Relaxed structures: KBi2

In KBi2, a fraction x of the K atoms was replaced by Rb. Every composition used one cell of 12 atoms with 4 of these sites, and the atoms and the lattice relaxed.

KBi2 (I41/amd), relaxed in PBEsol (Quantum ESPRESSO):
{"group": "I4_1/amd", "origin": 2, "cell": {"a": 6.499, "c": 9.939}, "sites": [["Bi", "8d", 0, 0, 0.5], ["K", "4a", 0, 0.25, 0.875]]}

RbKBi4 (I-4m2), relaxed in PBEsol (Quantum ESPRESSO):
{"group": "I-4m2", "cell": {"a": 6.597, "c": 9.784}, "sites": [["Bi", "8i", 0, 0.249, 0.3745], ["K", "2d", 0, 0.5, 0.75], ["Rb", "2a", 0, 0, 0]]}

RbBi2 (I41/amd), relaxed in PBEsol (Quantum ESPRESSO):
{"group": "I4_1/amd", "origin": 2, "cell": {"a": 6.668, "c": 9.708}, "sites": [["Bi", "8d", 0, 0, 0.5], ["Rb", "4a", 0, 0.25, 0.875]]}
